Crystal record: AuBC4N4 (P-43m)

AuBC4N4 was modelled from CuBC4N4 (P-43m) by replacing Cu by Au.

Method
VASP relaxed the cell in HSE06, with PBE PAW potentials (B, C, N, Au), a 520 eV cutoff, Gaussian smearing of 0.02 eV, 25% exact exchange screened at 0.2 1/Å, and energies, forces and stresses corrected to twice the k-points along each axis by r2SCAN's change. A copy was also relaxed with r2SCAN (VASP) and the machine-learned potential PET-OMAD-S.

Computing times, on virtual CPUs of a shared Intel Xeon server
Method | k-points | One run
HSE06 (VASP) | 4×4×4 | 5.7 min on 16 CPUs
r2SCAN (VASP) | 5×5×5 | 3.2 min on 1 CPU
MS2 (VASP) | 5×5×5 | 2.5 min on 1 CPU
OFR2 (VASP) | 5×5×5 | 1.9 min on 1 CPU
ωB97X (VASP) | 3×3×3 | 2.1 min on 8 CPUs
HSE06+BSE (VASP) | 5×5×5 | 11 min on 16 CPUs
PET-OMAD-S | n/a | under 1 s on 1 CPU
One run is the wall time to compute the 10-atom cell from scratch, at fixed geometry with those k-points, plus any analysis of its bands, orbitals and charges, which differs between methods. Semilocal runs correct the energies, forces and stresses of HSE06 (VASP) and ωB97X (VASP) for a coarse k-mesh, and a single run's time leaves them out. The time of a method with +BSE in its name includes its semilocal bands and screening, but not the run whose gap it borrows.

A machine-learned potential finds that this structure, once disturbed, distorts and gains at least 44 meV per atom. The formation energy's elemental references include diamond-cubic C.

Structure
data_AuBC4N4
_symmetry_space_group_name_H-M 'P-43m'
_symmetry_Int_Tables_number 215
_cell_length_a 5.711
_cell_length_b 5.711
_cell_length_c 5.711
_cell_angle_alpha 90
_cell_angle_beta 90
_cell_angle_gamma 90
loop_
_atom_site_label
_atom_site_fract_x
_atom_site_fract_y
_atom_site_fract_z
B1 0.5 0.5 0.5
C1 0.34 0.34 0.34
N1 0.2237 0.2237 0.2237
Au1 0 0 0

Properties
Property | Method and value
Band gap (eV) | HSE06 gives 5.37, r2SCAN gives 4.11
Formation energy (eV/atom) | HSE06 gives 0.403, r2SCAN gives 0.379, PET-OMAD-S gives 0.468
Volume per atom (Å³) | HSE06 gives 18.63, r2SCAN gives 18.29, PET-OMAD-S gives 18.20
Highest TO phonon at Γ (cm⁻¹) | PET-OMAD-S gives 2271

In HSE06 the gap is indirect; the valence edge is mainly Au d. ωB97X typically makes a semiconductor's gap 4.2 eV too wide. The hybrid ωB97X in the program VASP disagrees on the band gap, giving 10.19 eV. Excitons were added by the Bethe-Salpeter equation (HSE06+BSE, in VASP), on PBEsol bands moved rigidly to the gap of HSE06. In tests, such excitons' binding energies lay up to 35% above those of published calculations. The ions are held still. In a polar crystal their screening weakens the real binding, at times severalfold if it is well under 1 eV. The equation's k-mesh and limited bands can put its refractive index 5% off, or 10% near the absorption edge. HSE06's gap is often 1 to 3 eV too narrow in a wide-gap crystal, and about 1 eV in a thin film, which puts the excitons too low by as much, and an index up to 15% too high. In HSE06+BSE, the lowest direct exciton's binding energy is 1.59 eV, the lowest bright exciton's energy is 3.95 eV and the mean refractive index at 589 nm is 1.83. The binding energy counts from the smallest direct gap, and that exciton is dark or weak.

Stability
At 0 K, PBEsol in the program VASP finds it unstable, with imaginary vibration at the zone centre (down to 45i cm⁻¹). In HSE06 it is unstable against its elements.